Relaxed structures: LaOH

One point defect at a time was put into LaOH: O vacancy; Li interstitial. The perfect cell has 24 atoms. Its lattice was held, and the atoms relaxed.

LaOH (F-43m), relaxed in r2SCAN (our DFT code):
{"group": "F-43m", "cell": {"a": 5.673}, "sites": [["H", "4c", 0.25, 0.25, 0.25], ["La", "4a", 0, 0, 0], ["O", "4d", 0.25, 0.25, 0.75]]}

LaOH (F-43m), relaxed in TM (VASP):
{"group": "F-43m", "cell": {"a": 5.652}, "sites": [["H", "4c", 0.25, 0.25, 0.25], ["La", "4a", 0, 0, 0], ["O", "4d", 0.25, 0.25, 0.75]]}

A neutral O vacancy in LaOH (F-43m), 24-atom cell, relaxed in r2SCAN (our DFT code):
{"group": "F-43m", "cell": {"a": 11.346}, "sites": [["H", "4a", 0, 0, 0], ["H", "4b", 0, 0, 0.5], ["H", "24g", 0.003, 0.25, 0.75], ["La", "16e", 0.1206, 0.1206, 0.6206], ["La", "16e", 0.1248, 0.1248, 0.1248], ["O", "4c", 0.25, 0.25, 0.25], ["O", "24f", 0, 0, 0.2521]]}

A neutral O vacancy in LaOH (F-43m), 24-atom cell, relaxed in PBEsol (VASP):
{"group": "F-43m", "cell": {"a": 11.232}, "sites": [["H", "4a", 0, 0, 0], ["H", "4b", 0, 0, 0.5], ["H", "24g", 0.0035, 0.25, 0.75], ["La", "16e", 0.1203, 0.1203, 0.6203], ["La", "16e", 0.1247, 0.1247, 0.1247], ["O", "4c", 0.25, 0.25, 0.25], ["O", "24f", 0, 0, 0.2524]]}

A neutral O vacancy in LaOH (F-43m), 24-atom cell, relaxed in r2SCAN+rVV10 (our DFT code):
{"group": "F-43m", "cell": {"a": 11.312}, "sites": [["H", "4a", 0, 0, 0], ["H", "4b", 0, 0, 0.5], ["H", "24g", 0.003, 0.25, 0.75], ["La", "16e", 0.1207, 0.1207, 0.6207], ["La", "16e", 0.1248, 0.1248, 0.1248], ["O", "4c", 0.25, 0.25, 0.25], ["O", "24f", 0, 0, 0.252]]}

A neutral O vacancy in LaOH (F-43m), 24-atom cell, relaxed in TM (VASP):
{"group": "F-43m", "cell": {"a": 11.305}, "sites": [["H", "4a", 0, 0, 0], ["H", "4b", 0, 0, 0.5], ["H", "24g", 0.003, 0.25, 0.75], ["La", "16e", 0.1206, 0.1206, 0.6206], ["La", "16e", 0.1247, 0.1247, 0.1247], ["O", "4c", 0.25, 0.25, 0.25], ["O", "24f", 0, 0, 0.2526]]}

A neutral Li interstitial in LaOH (F-43m), 24-atom cell, spin-polarized, relaxed in r2SCAN (our DFT code):
{"group": "F-43m", "cell": {"a": 11.346}, "sites": [["H", "16e", 0.1177, 0.1177, 0.3823], ["H", "16e", 0.1221, 0.1221, 0.8779], ["La", "4a", 0, 0, 0], ["La", "4b", 0, 0, 0.5], ["La", "24g", 0.0044, 0.25, 0.25], ["Li", "4d", 0.25, 0.25, 0.75], ["O", "16e", 0.1283, 0.1283, 0.1283], ["O", "16e", 0.1418, 0.1418, 0.6418]]}

A neutral Li interstitial in LaOH (F-43m), 24-atom cell, spin-polarized, relaxed in PBEsol (VASP):
{"group": "F-43m", "cell": {"a": 11.232}, "sites": [["H", "16e", 0.1187, 0.1187, 0.3813], ["H", "16e", 0.1237, 0.1237, 0.8763], ["La", "4a", 0, 0, 0], ["La", "4b", 0, 0, 0.5], ["La", "24g", 0.0046, 0.25, 0.25], ["Li", "4d", 0.25, 0.25, 0.75], ["O", "16e", 0.1275, 0.1275, 0.1275], ["O", "16e", 0.1397, 0.1397, 0.6397]]}

A neutral Li interstitial in LaOH (F-43m), 24-atom cell, spin-polarized, relaxed in r2SCAN+rVV10 (our DFT code):
{"group": "F-43m", "cell": {"a": 11.312}, "sites": [["H", "16e", 0.118, 0.118, 0.382], ["H", "16e", 0.1225, 0.1225, 0.8775], ["La", "4a", 0, 0, 0], ["La", "4b", 0, 0, 0.5], ["La", "24g", 0.0046, 0.25, 0.25], ["Li", "4d", 0.25, 0.25, 0.75], ["O", "16e", 0.128, 0.128, 0.128], ["O", "16e", 0.1411, 0.1411, 0.6411]]}

A neutral Li interstitial in LaOH (F-43m), 24-atom cell, spin-polarized, relaxed in TM (VASP):
{"group": "F-43m", "cell": {"a": 11.305}, "sites": [["H", "16e", 0.1185, 0.1185, 0.3815], ["H", "16e", 0.1231, 0.1231, 0.8769], ["La", "4a", 0, 0, 0], ["La", "4b", 0, 0, 0.5], ["La", "24g", 0.0046, 0.25, 0.25], ["Li", "4d", 0.25, 0.25, 0.75], ["O", "16e", 0.1278, 0.1278, 0.1278], ["O", "16e", 0.14, 0.14, 0.64]]}
